Relaxed structures from a DFT study of Sb on Se's site in GeSe (Pnma)

They can include metastable forms and reference structures, such as a clean host or a free molecule. Learned potentials proposed many of the starting structures, and made any amorphous part.

A periodic cell (Ge24SbSe23, charge -1), relaxed in HSE06:
48
Lattice="0 -3.7969 -9.0978 0 -11.3908 0 -10.9665 0 -4.5489" pbc="T T T"
Ge -9.603 -14.206 -13.078
Se -9.279 -8.507 -11.498
Se -9.21 -4.747 -11.466
Se -9.225 -12.285 -11.439
Ge -6.753 -12.213 -10.815
Ge -6.832 -8.49 -10.791
Ge -6.725 -4.768 -10.83
Ge -1.313 -12.371 -9.597
Ge -1.347 -8.565 -9.59
Ge -1.338 -4.777 -9.592
Se -7.182 -10.361 -9.129
Se -7.169 -6.627 -9.128
Se -3.785 -12.383 -9.03
Se -3.814 -8.605 -9.015
Se -3.804 -4.827 -9.04
Sb -7.035 -2.799 -9.024
Ge -9.658 -10.427 -8.572
Ge -9.652 -6.625 -8.583
Ge -9.658 -2.823 -8.572
Ge -4.254 -2.928 -7.409
Ge -4.125 -10.515 -7.337
Ge -4.135 -6.712 -7.339
Se -9.368 -12.288 -6.876
Se -9.342 -8.526 -6.903
Se -9.376 -4.745 -6.889
Se -1.656 -6.671 -6.753
Se -1.649 -10.478 -6.741
Se -1.675 -2.88 -6.742
Ge -6.883 -12.278 -6.362
Ge -6.891 -4.688 -6.39
Ge -6.866 -8.502 -6.305
Ge -1.279 -12.397 -5.072
Ge -1.311 -8.565 -5.086
Ge -1.301 -4.744 -5.074
Se -7.208 -6.596 -4.683
Se -7.148 -2.809 -4.712
Se -7.165 -10.393 -4.616
Se -3.758 -12.395 -4.483
Se -3.776 -8.593 -4.489
Se -3.769 -4.802 -4.501
Ge -9.631 -6.639 -4.056
Ge -9.598 -2.81 -4.064
Ge -4.152 -10.511 -2.83
Ge -4.137 -6.696 -2.816
Ge -4.179 -2.912 -2.837
Se -1.688 -10.475 -2.172
Se -1.658 -6.677 -2.168
Se -1.702 -2.881 -2.165

A periodic cell (Ge24SbSe23, charge +1), relaxed in DD-RSH-CAM:
48
Lattice="0 -3.7969 -9.0978 0 -11.3908 0 -10.9665 0 -4.5489" pbc="T T T"
Se -9.387 -8.481 -11.579
Se -9.468 -4.723 -11.554
Se -9.27 -12.276 -11.5
Ge -6.918 -8.384 -10.961
Ge -6.795 -12.198 -10.857
Ge -7.178 -4.605 -10.673
Ge -1.304 -12.374 -9.603
Ge -1.305 -8.589 -9.597
Ge -1.326 -4.717 -9.606
Se -7.149 -10.273 -9.284
Se -7.323 -6.586 -9.185
Se -3.792 -8.581 -9.064
Se -3.799 -4.797 -9.073
Se -3.79 -12.397 -9.026
Sb -7.254 -2.538 -8.825
Ge -9.57 -10.485 -8.649
Ge -9.767 -6.749 -8.449
Ge -10.202 -3.094 -8.376
Ge -4.13 -10.477 -7.385
Ge -4.171 -6.693 -7.387
Ge -4.143 -2.926 -7.363
Se -8.923 -12.473 -7.143
Se -9.234 -8.655 -6.852
Se -1.659 -10.477 -6.763
Se -1.694 -6.674 -6.763
Se -9.347 -4.833 -6.785
Se -1.653 -2.891 -6.77
Ge -6.729 -4.639 -6.323
Ge -6.731 -8.495 -6.234
Ge -6.393 -12.251 -6.054
Ge -1.353 -12.366 -5.105
Ge -1.305 -8.573 -5.081
Ge -1.366 -4.786 -5.111
Se -7.157 -6.572 -4.647
Se -7.091 -2.815 -4.57
Se -3.822 -12.388 -4.471
Se -7.017 -10.362 -4.466
Se -3.774 -8.585 -4.494
Se -3.798 -4.799 -4.472
Ge -9.614 -2.823 -4.198
Ge -9.529 -10.362 -4.112
Ge -9.631 -6.632 -4.142
Ge -4.153 -10.459 -2.779
Ge -4.149 -6.722 -2.797
Ge -4.154 -2.92 -2.8
Se -1.654 -10.461 -2.217
Se -1.657 -6.682 -2.177
Se -1.632 -2.863 -2.2

A periodic cell (Ge24SbSe23, net moment 1 μB), relaxed in DD-RSH-CAM:
48
Lattice="0 -3.7969 -9.0978 0 -11.3908 0 -10.9665 0 -4.5489" pbc="T T T"
Se -9.135 -12.302 -11.455
Se -9.22 -8.519 -11.481
Se -9.121 -4.714 -11.449
Ge -6.66 -12.185 -10.767
Ge -6.627 -4.793 -10.771
Ge -6.768 -8.488 -10.733
Ge -1.329 -12.379 -9.627
Ge -1.346 -8.584 -9.6
Ge -1.358 -4.781 -9.606
Se -7.178 -10.362 -9.079
Se -7.189 -6.621 -9.078
Se -3.791 -12.416 -9
Se -3.806 -8.621 -8.991
Se -3.805 -4.819 -8.979
Sb -7.161 -2.793 -9.028
Ge -9.694 -10.417 -8.602
Ge -9.704 -6.619 -8.606
Ge -9.803 -2.813 -8.497
Ge -4.134 -10.531 -7.315
Ge -4.096 -6.735 -7.29
Ge -4.087 -2.928 -7.286
Se -9.446 -12.276 -6.859
Se -9.381 -8.514 -6.923
Se -9.433 -4.737 -6.873
Se -1.641 -10.483 -6.741
Se -1.594 -6.679 -6.743
Se -1.59 -2.873 -6.75
Ge -6.952 -12.306 -6.421
Ge -6.873 -8.472 -6.392
Ge -6.943 -4.636 -6.436
Ge -1.303 -8.575 -5.065
Ge -1.281 -4.755 -5.06
Ge -1.3 -12.369 -5.048
Se -7.123 -10.392 -4.702
Se -7.181 -6.569 -4.742
Se -7.153 -2.793 -4.729
Se -3.761 -4.804 -4.561
Se -3.788 -12.406 -4.526
Se -3.79 -8.592 -4.52
Ge -9.545 -10.416 -4.007
Ge -9.599 -6.651 -4.046
Ge -9.599 -2.809 -4.007
Ge -4.198 -10.508 -2.869
Ge -4.17 -6.69 -2.861
Ge -4.22 -2.93 -2.882
Se -1.734 -10.487 -2.195
Se -1.698 -6.681 -2.195
Se -1.754 -2.891 -2.166

A periodic cell (Ge24SbSe23, charge -1), relaxed in DD-RSH-CAM:
48
Lattice="0 -3.7969 -9.0978 0 -11.3908 0 -10.9665 0 -4.5489" pbc="T T T"
Ge -9.614 -14.206 -13.078
Se -9.28 -8.507 -11.496
Se -9.208 -4.748 -11.464
Se -9.227 -12.285 -11.436
Ge -6.743 -12.207 -10.819
Ge -6.822 -8.489 -10.792
Ge -6.712 -4.77 -10.832
Ge -1.302 -12.37 -9.596
Ge -1.338 -8.565 -9.588
Ge -1.327 -4.777 -9.591
Se -7.182 -10.36 -9.128
Se -7.169 -6.627 -9.124
Se -3.783 -12.384 -9.031
Se -3.816 -8.605 -9.018
Se -3.801 -4.829 -9.043
Sb -7.038 -2.797 -9.017
Ge -9.671 -10.428 -8.573
Ge -9.664 -6.625 -8.585
Ge -9.677 -2.824 -8.567
Ge -4.261 -2.931 -7.408
Ge -4.135 -10.516 -7.335
Ge -4.144 -6.713 -7.337
Se -9.372 -12.286 -6.87
Se -9.343 -8.527 -6.901
Se -9.379 -4.747 -6.884
Se -1.654 -6.67 -6.757
Se -1.646 -10.478 -6.744
Se -1.67 -2.88 -6.746
Ge -6.874 -12.277 -6.364
Ge -6.882 -4.686 -6.392
Ge -6.857 -8.501 -6.307
Ge -1.266 -12.397 -5.07
Ge -1.299 -8.564 -5.086
Ge -1.289 -4.744 -5.073
Se -7.21 -6.595 -4.681
Se -7.147 -2.809 -4.709
Se -7.166 -10.392 -4.612
Se -3.756 -12.396 -4.487
Se -3.775 -8.592 -4.492
Se -3.767 -4.803 -4.504
Ge -9.643 -6.639 -4.058
Ge -9.608 -2.811 -4.066
Ge -4.161 -10.511 -2.831
Ge -4.147 -6.696 -2.815
Ge -4.191 -2.913 -2.838
Se -1.688 -10.475 -2.173
Se -1.657 -6.677 -2.17
Se -1.703 -2.88 -2.167
